Relaxed structures: Ba3SrCo4O12

In Ba3SrCo4O12, the spins of the Co atoms were started parallel, alternating in sign from one plane of Co to the next, or absent. Indices refer to the conventional cell of the ordered crystal (Pm). The atoms, the lattice and the sizes of the moments relaxed in each state.

Ba3SrCo4O12 (Pm), spins ferromagnetic, relaxed in PBEsol:
{"group": "Pm", "cell": {"a": 4.73, "b": 5.551, "c": 9.564, "beta": 91.28}, "sites": [["Ba", "1a", 0.2576, 0, 0.6663], ["Ba", "1a", 0.7546, 0, 0.3338], ["Ba", "1b", 0.2468, 0.5, 0.1647], ["Co", "1a", 0.4422, 0, 0.9965], ["Co", "1a", 0.9437, 0, 0.9968], ["Co", "1b", 0.0556, 0.5, 0.504], ["Co", "1b", 0.554, 0.5, 0.5036], ["O", "1a", 0.1995, 0, 0.148], ["O", "1a", 0.687, 0, 0.8471], ["O", "1b", 0.3171, 0.5, 0.6549], ["O", "1b", 0.7994, 0.5, 0.3534], ["O", "2c", 0.1854, 0.2261, 0.9219], ["O", "2c", 0.3014, 0.2759, 0.427], ["O", "2c", 0.6952, 0.2269, 0.0697], ["O", "2c", 0.8086, 0.2781, 0.5812], ["Sr", "1b", 0.7616, 0.5, 0.8315]]}

Ba3SrCo4O12 (Pm), spins alternating (001) planes, relaxed in PBEsol:
{"group": "Pm", "cell": {"a": 4.734, "b": 5.55, "c": 9.561, "beta": 91.33}, "sites": [["Ba", "1a", 0.2576, 0, 0.6662], ["Ba", "1a", 0.7548, 0, 0.3338], ["Ba", "1b", 0.246, 0.5, 0.1648], ["Co", "1a", 0.4413, 0, 0.9965], ["Co", "1a", 0.9421, 0, 0.9968], ["Co", "1b", 0.0568, 0.5, 0.504], ["Co", "1b", 0.5554, 0.5, 0.5036], ["O", "1a", 0.1982, 0, 0.148], ["O", "1a", 0.6859, 0, 0.847], ["O", "1b", 0.3181, 0.5, 0.6548], ["O", "1b", 0.8013, 0.5, 0.3534], ["O", "2c", 0.1841, 0.2258, 0.922], ["O", "2c", 0.3031, 0.2761, 0.427], ["O", "2c", 0.6938, 0.2268, 0.0697], ["O", "2c", 0.8098, 0.2783, 0.5811], ["Sr", "1b", 0.761, 0.5, 0.8315]]}

Ba3SrCo4O12 (Pm), no spin, relaxed in PBEsol:
{"group": "Pm", "cell": {"a": 4.723, "b": 5.539, "c": 9.552, "beta": 91.38}, "sites": [["Ba", "1a", 0.2575, 0, 0.6662], ["Ba", "1a", 0.7547, 0, 0.3336], ["Ba", "1b", 0.2465, 0.5, 0.1649], ["Co", "1a", 0.4477, 0, 0.9964], ["Co", "1a", 0.9481, 0, 0.9967], ["Co", "1b", 0.0503, 0.5, 0.504], ["Co", "1b", 0.5496, 0.5, 0.5036], ["O", "1a", 0.2045, 0, 0.1481], ["O", "1a", 0.6914, 0, 0.8467], ["O", "1b", 0.312, 0.5, 0.6548], ["O", "1b", 0.7947, 0.5, 0.3531], ["O", "2c", 0.1901, 0.2265, 0.9219], ["O", "2c", 0.297, 0.2756, 0.4269], ["O", "2c", 0.6999, 0.2275, 0.0699], ["O", "2c", 0.804, 0.2773, 0.5812], ["Sr", "1b", 0.7609, 0.5, 0.8318]]}
